Relaxed structures: CdHgTe2

In CdHgTe2, one Hg atom in 8 was replaced by Al, Au or Bi. All runs used one cell of 32 atoms, in which the atoms and the lattice relaxed.

Al substituting for Hg in CdHgTe2 (P-4m2), 1 in 8, relaxed in PBE (VASP):
{"group": "I-42m", "cell": {"a": 13.282, "c": 13.225}, "sites": [["Al", "2a", 0, 0, 0], ["Cd", "16j", 0.0035, 0.2483, 0.7523], ["Hg", "2b", 0, 0, 0.5], ["Hg", "4c", 0, 0.5, 0], ["Hg", "8i", 0.2496, 0.2496, 0.9967], ["Te", "8i", 0.1169, 0.1169, 0.1176], ["Te", "8i", 0.1265, 0.1265, 0.6253], ["Te", "16j", 0.1229, 0.3731, 0.3721]]}

Au substituting for Hg in CdHgTe2 (P-4m2), 1 in 8, spin-polarized, relaxed in PBE (VASP):
{"group": "I-42m", "cell": {"a": 13.228, "c": 13.224}, "sites": [["Au", "2a", 0, 0, 0], ["Cd", "16j", 0.0016, 0.2485, 0.2486], ["Hg", "2b", 0, 0, 0.5], ["Hg", "4c", 0, 0.5, 0], ["Hg", "8i", 0.2472, 0.2472, 0.003], ["Te", "8i", 0.1194, 0.1194, 0.1213], ["Te", "8i", 0.1254, 0.1254, 0.626], ["Te", "16j", 0.1254, 0.3742, 0.8743]]}

Bi substituting for Hg in CdHgTe2 (P-4m2), 1 in 8, relaxed in PBE (VASP):
{"group": "I-42m", "cell": {"a": 13.447, "c": 13.241}, "sites": [["Bi", "2a", 0, 0, 0], ["Cd", "16j", 0.0023, 0.2526, 0.7495], ["Hg", "2b", 0, 0, 0.5], ["Hg", "4c", 0, 0.5, 0], ["Hg", "8i", 0.2433, 0.2433, 0.4975], ["Te", "8i", 0.123, 0.123, 0.6284], ["Te", "8i", 0.1337, 0.1337, 0.1295], ["Te", "16j", 0.1236, 0.3748, 0.3745]]}
